Relaxed structures: Zr3Ti2Si3

One point defect at a time was put into Zr3Ti2Si3: Ti vacancy; Si interstitial. The perfect cell has 32 atoms. Its lattice was held, and the atoms relaxed.

A neutral Ti vacancy in Zr3Ti2Si3 (P63/mcm), 32-atom cell, relaxed in PBE (VASP):
{"group": "P312", "cell": {"a": 7.805, "c": 10.664}, "sites": [["Si", "6l", 0.0034, 0.4002, 0.3743], ["Si", "6l", 0.4001, 0.0056, 0.8734], ["Ti", "1d", "1/3", "2/3", 0.5], ["Ti", "1e", "2/3", "1/3", 0], ["Ti", "1f", "2/3", "1/3", 0.5], ["Ti", "2h", "1/3", "2/3", 0.2383], ["Ti", "2i", "2/3", "1/3", 0.2528], ["Zr", "6l", 0.001, 0.2532, 0.1243], ["Zr", "6l", 0.2515, 0.0013, 0.6247]]}

A neutral Si interstitial in Zr3Ti2Si3 (P63/mcm), 32-atom cell, relaxed in PBE (VASP):
{"group": "P-31m", "cell": {"a": 7.805, "c": 10.664}, "sites": [["Si", "1a", 0, 0, 0], ["Si", "6k", 0, 0.3943, 0.8769], ["Si", "6k", 0, 0.399, 0.3788], ["Ti", "2c", "1/3", "2/3", 0], ["Ti", "2d", "1/3", "2/3", 0.5], ["Ti", "4h", "1/3", "2/3", 0.2516], ["Zr", "6k", 0, 0.2503, 0.6237], ["Zr", "6k", 0, 0.264, 0.135]]}
